Relaxed structures: Zn2SeO

In Zn2SeO, every Zn atom was replaced by Mg or Cd. Each began in the structure of Zn2SeO, and the atoms and the lattice relaxed within its symmetry.

Zn2SeO (P-4m2), relaxed in PBEsol (our DFT code):
{"group": "P-4m2", "cell": {"a": 3.706, "c": 9.451}, "sites": [["O", "2g", 0, 0.5, 0.5836], ["Se", "2g", 0, 0.5, 0.1599], ["Zn", "1b", 0.5, 0.5, 0], ["Zn", "1c", 0.5, 0.5, 0.5], ["Zn", "2e", 0, 0, 0.3212]]}

Zn2SeO (P-4m2), relaxed in PBEsol+U (VASP):
{"group": "P-4m2", "cell": {"a": 3.636, "c": 9.203}, "sites": [["O", "2g", 0, 0.5, 0.5789], ["Se", "2g", 0, 0.5, 0.163], ["Zn", "1b", 0.5, 0.5, 0], ["Zn", "1c", 0.5, 0.5, 0.5], ["Zn", "2e", 0, 0, 0.3277]]}

Zn2SeO (P-4m2), relaxed in r2SCAN+D3(BJ) (VASP):
{"group": "P-4m2", "cell": {"a": 3.721, "c": 9.367}, "sites": [["O", "2g", 0, 0.5, 0.582], ["Se", "2g", 0, 0.5, 0.1609], ["Zn", "1b", 0.5, 0.5, 0], ["Zn", "1c", 0.5, 0.5, 0.5], ["Zn", "2e", 0, 0, 0.3231]]}

Zn2SeO (P-4m2), relaxed in HISS (our DFT code):
{"group": "P-4m2", "cell": {"a": 3.699, "c": 9.544}, "sites": [["O", "2g", 0, 0.5, 0.5838], ["Se", "2g", 0, 0.5, 0.1598], ["Zn", "1b", 0.5, 0.5, 0], ["Zn", "1c", 0.5, 0.5, 0.5], ["Zn", "2e", 0, 0, 0.3207]]}

Cd2SeO (P-4m2), relaxed in HSE06 (our DFT code):
{"group": "P-4m2", "cell": {"a": 4.11, "c": 10.154}, "sites": [["Cd", "1b", 0.5, 0.5, 0], ["Cd", "1c", 0.5, 0.5, 0.5], ["Cd", "2e", 0, 0, 0.3228], ["O", "2g", 0, 0.5, 0.5814], ["Se", "2g", 0, 0.5, 0.1613]]}

Cd2SeO (P-4m2), relaxed in PBEsol (our DFT code):
{"group": "P-4m2", "cell": {"a": 4.107, "c": 9.92}, "sites": [["Cd", "1b", 0.5, 0.5, 0], ["Cd", "1c", 0.5, 0.5, 0.5], ["Cd", "2e", 0, 0, 0.3256], ["O", "2g", 0, 0.5, 0.5798], ["Se", "2g", 0, 0.5, 0.1621]]}

Cd2SeO (P-4m2), relaxed in r2SCAN (our DFT code):
{"group": "P-4m2", "cell": {"a": 4.145, "c": 9.896}, "sites": [["Cd", "1b", 0.5, 0.5, 0], ["Cd", "1c", 0.5, 0.5, 0.5], ["Cd", "2e", 0, 0, 0.3283], ["O", "2g", 0, 0.5, 0.5769], ["Se", "2g", 0, 0.5, 0.1638]]}

Cd2SeO (P-4m2), relaxed in PBEsol+U (VASP):
{"group": "P-4m2", "cell": {"a": 4.12, "c": 9.949}, "sites": [["Cd", "1b", 0.5, 0.5, 0], ["Cd", "1c", 0.5, 0.5, 0.5], ["Cd", "2e", 0, 0, 0.3246], ["O", "2g", 0, 0.5, 0.5805], ["Se", "2g", 0, 0.5, 0.1617]]}

Cd2SeO (P-4m2), relaxed in r2SCAN+D3(BJ) (VASP):
{"group": "P-4m2", "cell": {"a": 4.154, "c": 9.786}, "sites": [["Cd", "1b", 0.5, 0.5, 0], ["Cd", "1c", 0.5, 0.5, 0.5], ["Cd", "2e", 0, 0, 0.3283], ["O", "2g", 0, 0.5, 0.5768], ["Se", "2g", 0, 0.5, 0.1637]]}

Cd2SeO (P-4m2), relaxed in HISS (our DFT code):
{"group": "P-4m2", "cell": {"a": 4.083, "c": 10.108}, "sites": [["Cd", "1b", 0.5, 0.5, 0], ["Cd", "1c", 0.5, 0.5, 0.5], ["Cd", "2e", 0, 0, 0.3228], ["O", "2g", 0, 0.5, 0.5815], ["Se", "2g", 0, 0.5, 0.1613]]}
